Relaxed structures: BiSbSeTe2

In BiSbSeTe2, a fraction x of the Sb atoms was replaced by As. Every composition used one cell of 10 atoms with 2 of these sites, and the atoms and the lattice relaxed.

BiSbSeTe2 (P2/m), relaxed in optB86b-vdW (VASP):
{"group": "P2/m", "cell": {"a": 7.411, "b": 4.27, "c": 10.338, "beta": 103.82}, "sites": [["Bi", "2m", 0.3923, 0, 0.1818], ["Sb", "2n", 0.1051, 0.5, 0.8203], ["Se", "1a", 0, 0, 0], ["Se", "1e", 0.5, 0.5, 0], ["Te", "2m", 0.2079, 0, 0.6465], ["Te", "2n", 0.2779, 0.5, 0.3597]]}

BiSbSeTe2 (P2/m), relaxed in LDA (CP2K):
{"group": "P2/m", "cell": {"a": 7.338, "b": 4.228, "c": 10.103, "beta": 104.02}, "sites": [["Bi", "2m", 0.393, 0, 0.1831], ["Sb", "2n", 0.1054, 0.5, 0.8206], ["Se", "1a", 0, 0, 0], ["Se", "1e", 0.5, 0.5, 0], ["Te", "2m", 0.2073, 0, 0.6444], ["Te", "2n", 0.279, 0.5, 0.3621]]}

Bi2SbAsSe2Te4 (Pm), relaxed in rVV10 (our DFT code):
{"group": "Pm", "cell": {"a": 7.457, "b": 4.286, "c": 10.358, "beta": 103.84}, "sites": [["As", "1b", 0.9074, 0.5, 0.1931], ["Bi", "1a", 0.3901, 0, 0.1775], ["Bi", "1a", 0.6082, 0, 0.8144], ["Sb", "1b", 0.1064, 0.5, 0.8249], ["Se", "1a", 0.9952, 0, 0.0081], ["Se", "1b", 0.5008, 0.5, 0.9996], ["Te", "1a", 0.2056, 0, 0.6474], ["Te", "1a", 0.8007, 0, 0.3444], ["Te", "1b", 0.2648, 0.5, 0.3567], ["Te", "1b", 0.7207, 0.5, 0.6338]]}

Bi2SbAsSe2Te4 (Pm), relaxed in optB86b-vdW (VASP):
{"group": "Pm", "cell": {"a": 7.33, "b": 4.21, "c": 10.262, "beta": 103.78}, "sites": [["As", "1b", 0.9035, 0.5, 0.1872], ["Bi", "1a", 0.3902, 0, 0.1779], ["Bi", "1a", 0.6086, 0, 0.8162], ["Sb", "1b", 0.1064, 0.5, 0.8273], ["Se", "1a", 0.9943, 0, 0.0089], ["Se", "1b", 0.505, 0.5, 0.001], ["Te", "1a", 0.2048, 0, 0.6483], ["Te", "1a", 0.8019, 0, 0.3427], ["Te", "1b", 0.2625, 0.5, 0.3561], ["Te", "1b", 0.7228, 0.5, 0.6344]]}

Bi2SbAsSe2Te4 (Pm), relaxed in r2SCAN+rVV10 (VASP):
{"group": "Pm", "cell": {"a": 7.307, "b": 4.192, "c": 10.448, "beta": 103.54}, "sites": [["As", "1b", 0.9073, 0.5, 0.1876], ["Bi", "1a", 0.3885, 0, 0.1722], ["Bi", "1a", 0.609, 0, 0.8196], ["Sb", "1b", 0.1068, 0.5, 0.8297], ["Se", "1a", 0.9961, 0, 0.0083], ["Se", "1b", 0.5002, 0.5, 0.9997], ["Te", "1a", 0.207, 0, 0.6559], ["Te", "1a", 0.8007, 0, 0.3357], ["Te", "1b", 0.2606, 0.5, 0.3479], ["Te", "1b", 0.7237, 0.5, 0.6434]]}

Bi2SbAsSe2Te4 (Pm), relaxed in HSE06+D3(BJ) (our DFT code):
{"group": "Pm", "cell": {"a": 7.182, "b": 4.12, "c": 9.979, "beta": 104.01}, "sites": [["As", "1b", 0.9053, 0.5, 0.1899], ["Bi", "1a", 0.3906, 0, 0.1792], ["Bi", "1a", 0.609, 0, 0.8139], ["Sb", "1b", 0.1051, 0.5, 0.8251], ["Se", "1a", 0.994, 0, 0.0099], ["Se", "1b", 0.5046, 0.5, 0.0008], ["Te", "1a", 0.2033, 0, 0.6458], ["Te", "1a", 0.8039, 0, 0.346], ["Te", "1b", 0.2639, 0.5, 0.3604], ["Te", "1b", 0.7203, 0.5, 0.629]]}

Bi2SbAsSe2Te4 (Pm), relaxed in LDA (CP2K):
{"group": "Pm", "cell": {"a": 7.249, "b": 4.165, "c": 10.049, "beta": 103.91}, "sites": [["As", "1b", 0.8994, 0.5, 0.1825], ["Bi", "1a", 0.3912, 0, 0.1805], ["Bi", "1a", 0.6085, 0, 0.8161], ["Sb", "1b", 0.107, 0.5, 0.8278], ["Se", "1a", 0.9935, 0, 0.0098], ["Se", "1b", 0.5086, 0.5, 0.0028], ["Te", "1a", 0.2051, 0, 0.6472], ["Te", "1a", 0.8027, 0, 0.3427], ["Te", "1b", 0.2608, 0.5, 0.357], ["Te", "1b", 0.7231, 0.5, 0.6334]]}

BiAsSeTe2 (P2/m), relaxed in rVV10 (our DFT code):
{"group": "P2/m", "cell": {"a": 7.398, "b": 4.23, "c": 10.258, "beta": 103.94}, "sites": [["As", "2n", 0.0974, 0.5, 0.8138], ["Bi", "2m", 0.3876, 0, 0.1785], ["Se", "1a", 0, 0, 0], ["Se", "1e", 0.5, 0.5, 0], ["Te", "2m", 0.1983, 0, 0.6567], ["Te", "2n", 0.2633, 0.5, 0.361]]}

BiAsSeTe2 (P2/m), relaxed in r2SCAN+rVV10 (VASP):
{"group": "P2/m", "cell": {"a": 7.251, "b": 4.132, "c": 10.359, "beta": 103.67}, "sites": [["As", "2n", 0.0972, 0.5, 0.8189], ["Bi", "2m", 0.3863, 0, 0.1727], ["Se", "1a", 0, 0, 0], ["Se", "1e", 0.5, 0.5, 0], ["Te", "2m", 0.1986, 0, 0.6653], ["Te", "2n", 0.2593, 0.5, 0.3512]]}

BiAsSeTe2 (P2/m), relaxed in HSE06+D3(BJ) (our DFT code):
{"group": "P2/m", "cell": {"a": 7.137, "b": 4.061, "c": 9.879, "beta": 104.2}, "sites": [["As", "2n", 0.097, 0.5, 0.8159], ["Bi", "2m", 0.3876, 0, 0.18], ["Se", "1a", 0, 0, 0], ["Se", "1e", 0.5, 0.5, 0], ["Te", "2m", 0.1952, 0, 0.656], ["Te", "2n", 0.263, 0.5, 0.3657]]}

BiAsSeTe2 (P2/m), relaxed in LDA (CP2K):
{"group": "P2/m", "cell": {"a": 7.178, "b": 4.103, "c": 9.988, "beta": 103.79}, "sites": [["As", "2n", 0.1034, 0.5, 0.8246], ["Bi", "2m", 0.3886, 0, 0.1809], ["Se", "1a", 0, 0, 0], ["Se", "1e", 0.5, 0.5, 0], ["Te", "2m", 0.1966, 0, 0.66], ["Te", "2n", 0.2571, 0.5, 0.3604]]}
